Relaxed structures: NiSi

Films of NiSi with (100) faces were cut to different thicknesses. Each has the bulk's composition, and bare surfaces. The in-plane lattice was held at the bulk's, and all atoms relaxed.

The (100) surface of NiSi (Pmmn), 4.4 Å film, relaxed in r2SCAN:
6
Lattice="3.2523 0 0 0 4.6618 0 0 0 15.9474" pbc="T T F"
Si 1.626 0.714 6.559
Ni 1.626 3.066 6.663
Ni 0 1.611 7.974
Si 0 3.951 7.974
Ni 1.626 3.066 9.284
Si 1.626 0.714 9.388

The (100) surface of NiSi (Pmmn), 4.4 Å film, relaxed in PBEsol:
6
Lattice="3.2483 0 0 0 4.6674 0 0 0 15.9474" pbc="T T F"
Si 1.624 0.719 6.545
Ni 1.624 3.068 6.665
Ni 0 1.611 7.974
Si 0 3.953 7.974
Ni 1.624 3.068 9.282
Si 1.624 0.719 9.402

The (100) surface of NiSi (Pmmn), 4.4 Å film, relaxed in r2SCAN+rVV10:
6
Lattice="3.2459 0 0 0 4.6562 0 0 0 15.9474" pbc="T T F"
Si 1.623 0.714 6.556
Ni 1.623 3.061 6.665
Ni 0 1.61 7.974
Si 0 3.948 7.974
Ni 1.623 3.061 9.283
Si 1.623 0.714 9.391

The (100) surface of NiSi (Pmmn), 8.8 Å film, relaxed in r2SCAN:
12
Lattice="3.2523 0 0 0 4.6618 0 0 0 20.3686" pbc="T T F"
Si 1.626 0.708 6.517
Ni 1.626 3.03 6.638
Si 0 3.931 7.894
Ni 0 1.586 7.99
Si 1.626 0.724 9.439
Ni 1.626 3.077 9.47
Ni 0 1.585 10.898
Si 0 3.938 10.929
Ni 1.626 3.075 12.379
Si 1.626 0.731 12.474
Ni 0 1.632 13.73
Si 0 3.954 13.851

The (100) surface of NiSi (Pmmn), 8.8 Å film, relaxed in PBEsol:
12
Lattice="3.2483 0 0 0 4.6674 0 0 0 20.3686" pbc="T T F"
Si 1.624 0.71 6.508
Ni 1.624 3.029 6.643
Si 0 3.931 7.902
Ni 0 1.586 7.99
Si 1.624 0.731 9.441
Ni 1.624 3.08 9.468
Ni 0 1.587 10.9
Si 0 3.936 10.928
Ni 1.624 3.081 12.379
Si 1.624 0.737 12.467
Ni 0 1.638 13.725
Si 0 3.958 13.861

The (100) surface of NiSi (Pmmn), 8.8 Å film, relaxed in r2SCAN+rVV10:
12
Lattice="3.2459 0 0 0 4.6562 0 0 0 20.3686" pbc="T T F"
Si 1.623 0.707 6.519
Ni 1.623 3.025 6.645
Si 0 3.927 7.902
Ni 0 1.586 7.997
Si 1.623 0.723 9.441
Ni 1.623 3.072 9.472
Ni 0 1.585 10.896
Si 0 3.933 10.928
Ni 1.623 3.07 12.371
Si 1.623 0.729 12.467
Ni 0 1.631 13.723
Si 0 3.949 13.849

The (100) surface of NiSi (Pmmn), 13.3 Å film, relaxed in r2SCAN:
18
Lattice="3.2523 0 0 0 4.6618 0 0 0 24.7897" pbc="T T F"
Si 1.626 0.715 6.48
Ni 1.626 3.033 6.628
Si 0 3.942 7.852
Ni 0 1.591 7.965
Si 1.626 0.735 9.396
Ni 1.626 3.086 9.426
Ni 0 1.604 10.888
Si 0 3.94 10.895
Si 1.626 0.736 12.395
Ni 1.626 3.067 12.395
Ni 0 1.604 13.901
Si 0 3.94 13.894
Si 1.626 0.735 15.393
Ni 1.626 3.086 15.364
Ni 0 1.591 16.824
Si 0 3.942 16.938
Ni 1.626 3.033 18.162
Si 1.626 0.715 18.31

The (100) surface of NiSi (Pmmn), 13.3 Å film, relaxed in PBEsol:
18
Lattice="3.2483 0 0 0 4.6674 0 0 0 24.7897" pbc="T T F"
Si 1.624 0.717 6.473
Ni 1.624 3.033 6.636
Si 0 3.942 7.864
Ni 0 1.591 7.969
Si 1.624 0.743 9.403
Ni 1.624 3.09 9.428
Ni 0 1.608 10.893
Si 0 3.941 10.898
Si 1.624 0.743 12.395
Ni 1.624 3.071 12.395
Ni 0 1.608 13.897
Si 0 3.941 13.892
Si 1.624 0.743 15.387
Ni 1.624 3.09 15.362
Ni 0 1.591 16.821
Si 0 3.942 16.926
Ni 1.624 3.033 18.154
Si 1.624 0.717 18.316

The (100) surface of NiSi (Pmmn), 13.3 Å film, relaxed in r2SCAN+rVV10:
18
Lattice="3.2459 0 0 0 4.6562 0 0 0 24.7897" pbc="T T F"
Si 1.623 0.714 6.49
Ni 1.623 3.028 6.644
Si 0 3.938 7.869
Ni 0 1.591 7.982
Si 1.623 0.734 9.408
Ni 1.623 3.08 9.437
Ni 0 1.604 10.894
Si 0 3.935 10.901
Si 1.623 0.735 12.395
Ni 1.623 3.061 12.395
Ni 0 1.604 13.895
Si 0 3.935 13.888
Si 1.623 0.734 15.382
Ni 1.623 3.08 15.353
Ni 0 1.591 16.808
Si 0 3.938 16.921
Ni 1.623 3.028 18.146
Si 1.623 0.714 18.299

The (100) surface of NiSi (Pmmn), 17.7 Å film, relaxed in r2SCAN:
24
Lattice="3.2523 0 0 0 4.6618 0 0 0 29.2108" pbc="T T F"
Si 1.626 0.702 6.434
Ni 1.626 3.024 6.582
Si 0 3.931 7.811
Ni 0 1.581 7.922
Si 1.626 0.728 9.359
Ni 1.626 3.075 9.394
Si 0 3.934 10.85
Ni 0 1.597 10.865
Si 1.626 0.728 12.347
Ni 1.626 3.061 12.36
Si 0 3.931 13.846
Ni 0 1.597 13.86
Si 1.626 0.731 15.365
Ni 1.626 3.065 15.351
Ni 0 1.601 16.851
Si 0 3.933 16.863
Ni 1.626 3.064 18.346
Si 1.626 0.728 18.361
Ni 0 1.587 19.816
Si 0 3.933 19.852
Ni 1.626 3.081 21.289
Si 1.626 0.731 21.4
Ni 0 1.638 22.629
Si 0 3.959 22.777

The (100) surface of NiSi (Pmmn), 17.7 Å film, relaxed in PBEsol:
24
Lattice="3.2483 0 0 0 4.6674 0 0 0 29.2108" pbc="T T F"
Si 1.624 0.705 6.433
Ni 1.624 3.024 6.595
Si 0 3.931 7.828
Ni 0 1.581 7.93
Si 1.624 0.736 9.369
Ni 1.624 3.079 9.401
Ni 0 1.601 10.874
Si 0 3.934 10.857
Si 1.624 0.734 12.353
Ni 1.624 3.065 12.365
Si 0 3.931 13.849
Ni 0 1.599 13.862
Ni 1.624 3.068 15.349
Si 1.624 0.737 15.362
Ni 0 1.603 16.846
Si 0 3.933 16.858
Ni 1.624 3.067 18.337
Si 1.624 0.733 18.354
Ni 0 1.589 19.81
Si 0 3.932 19.842
Ni 1.624 3.086 21.28
Si 1.624 0.736 21.383
Ni 0 1.643 22.616
Si 0 3.962 22.778

The (100) surface of NiSi (Pmmn), 17.7 Å film, relaxed in r2SCAN+rVV10:
24
Lattice="3.2459 0 0 0 4.6562 0 0 0 29.2108" pbc="T T F"
Si 1.623 0.702 6.454
Ni 1.623 3.019 6.607
Si 0 3.927 7.837
Ni 0 1.581 7.948
Si 1.623 0.727 9.379
Ni 1.623 3.069 9.415
Ni 0 1.597 10.88
Si 0 3.929 10.865
Si 1.623 0.727 12.357
Ni 1.623 3.055 12.37
Si 0 3.926 13.85
Ni 0 1.597 13.863
Ni 1.623 3.059 15.347
Si 1.623 0.73 15.361
Ni 0 1.601 16.841
Si 0 3.929 16.854
Si 1.623 0.727 18.345
Ni 1.623 3.059 18.33
Ni 0 1.587 19.796
Si 0 3.929 19.831
Ni 1.623 3.075 21.263
Si 1.623 0.729 21.373
Ni 0 1.637 22.604
Si 0 3.955 22.757
